Crystal record: In2TeSe (P-6m2)

The starting structure is that of InSe (P6_3/mmc), with 1/2 of the Se replaced by Te in one ordered arrangement.

Method
Structure relaxed by r2SCAN+D3(BJ) in the program VASP. Also run on that structure: the hybrid HSE06 (VASP). Relaxed separately: rev-vdW-DF2 (VASP).

Computing times, on virtual CPUs of a shared AMD EPYC server
Method | k-points | One run
r2SCAN+D3(BJ) (VASP) | 8×8×1 | not given
r2SCAN+D3(BJ) (GPAW) | 8×8×1 | 28 min on 8 CPUs
rev-vdW-DF2 (VASP) | 8×8×1 | not given
r2SCAN (GPAW) | 8×8×1 | 12 min on 6 CPUs
HSE06 (VASP) | 4×4×1 | not given
One run is the wall time to compute the 16-atom cell from scratch, at fixed geometry with those k-points, plus any analysis of its bands, orbitals and charges, which differs between methods.

Spin-orbit coupling is left out of the properties listed below, though the crystal holds Te.

Properties
Property | r2SCAN+D3(BJ) | HSE06 | rev-vdW-DF2
Band gap (eV) | 0.40 | 0.70 | 0.00
Formation energy (eV/atom) | −0.537 | n/a | −0.368
Volume per atom (Å³) | 32.81 | n/a | 33.16
Harmonic-mean electron mass (m_e) | 0.101 | n/a | n/a
Harmonic-mean hole mass (m_e) | 0.15 | n/a | n/a

In r2SCAN+D3(BJ) the gap is direct; the valence edge is mainly Te p and Se p; the conduction edge is mainly In s and Se p.

Stability
At 0 K, local-orbital LDA in the program CP2K finds no imaginary vibration at the zone centre.

Structure
data_In2TeSe
_symmetry_space_group_name_H-M 'P-6m2'
_symmetry_Int_Tables_number 187
_cell_length_a 4.172
_cell_length_b 4.172
_cell_length_c 34.83
_cell_angle_alpha 90
_cell_angle_beta 90
_cell_angle_gamma 120
loop_
_atom_site_label
_atom_site_fract_x
_atom_site_fract_y
_atom_site_fract_z
Se1 0 0 0.176
Se2 0.6667 0.3333 0.4259
In1 0.6667 0.3333 0.21
In2 0 0 0.0398
In3 0.6667 0.3333 0.2899
In4 0 0 0.4599
Te1 0.6667 0.3333 0.0815
Te2 0 0 0.3317